Relaxed structures: AuAg3

In AuAg3, every Ag atom was replaced by Cu, Cd or Hg. Each began in the structure of AuAg3, and the atoms and the lattice relaxed within its symmetry.

AuCu3 (Pm-3m), held on the lattice of AuAg3, relaxed in PBEsol (VASP):
{"group": "Pm-3m", "cell": {"a": 4.054}, "sites": [["Au", "1a", 0, 0, 0], ["Cu", "3c", 0, 0.5, 0.5]]}
